Mo3ReS7Te (P3m1)

The starting structure is that of MoS2 (P6_3/mmc), with 1/4 of the Mo replaced by Re and 1/8 of the S replaced by Te in one ordered arrangement.

Method
We optimised the atoms and lattice with plane-wave rVV10 in our DFT code, keeping the symmetry.

Computing times, on virtual CPUs of a shared Intel Xeon (Granite Rapids) server
Method | k-points | One run
rVV10 (our DFT code) | 10×10×1 | 97 s on 1 CPU
r2SCAN+rVV10 (VASP) | 10×10×1 | not given
One run is the wall time to compute the 12-atom cell from scratch, at fixed geometry with those k-points, plus any analysis of its bands, orbitals and charges, which differs between methods.

The formation energy's elemental references include the S8 molecule. The density of states is a broadened average over interpolated bands, and can be 20% or more from the value at the Fermi level itself. The geometry comes from the rVV10 functional, which tends to make lattice constants too large, by up to about 3%.

Properties
Formation energy (eV/atom): rVV10 gives −0.730
Volume per atom (Å³): rVV10 gives 19.22
Density of states within 0.4 eV of E_F (states/eV per atom): rVV10 gives 0.20

It has no band gap in rVV10.

Structure
The crystal is trigonal (P3m1). Its primitive cell in extended XYZ format, in Å:
12
Lattice="3.2309 0 0 -1.6154 -2.798 0 0 0 -25.5197" pbc="T T T"
S 0 -1.865 -17.649
S 1.615 -0.933 -20.702
S 0 -1.865 -14.505
S 1.615 -0.933 -23.845
S 0 -1.865 -4.525
S 0 -1.865 -1.377
S 1.615 -0.933 -11.443
Mo 0 -1.865 -22.274
Mo 1.615 -0.933 -16.078
Mo 1.615 -0.933 -2.949
Te 1.615 -0.933 -7.814
Re 0 -1.865 -9.956